Relaxed structures: La2GaAlO6

In La2GaAlO6, every Al atom was replaced by Y or In. Each began in the structure of La2GaAlO6, and the atoms and the lattice relaxed within its symmetry.

La2GaInO6 (R-3), relaxed in PBE (Quantum ESPRESSO):
{"group": "R-3", "cell": {"a": 5.788, "c": 13.752}, "sites": [["Ga", "3a", 0, 0, 0], ["In", "3b", 0, 0, 0.5], ["La", "6c", 0, 0, 0.2443], ["O", "18f", 0.0186, 0.599, 0.7497]]}
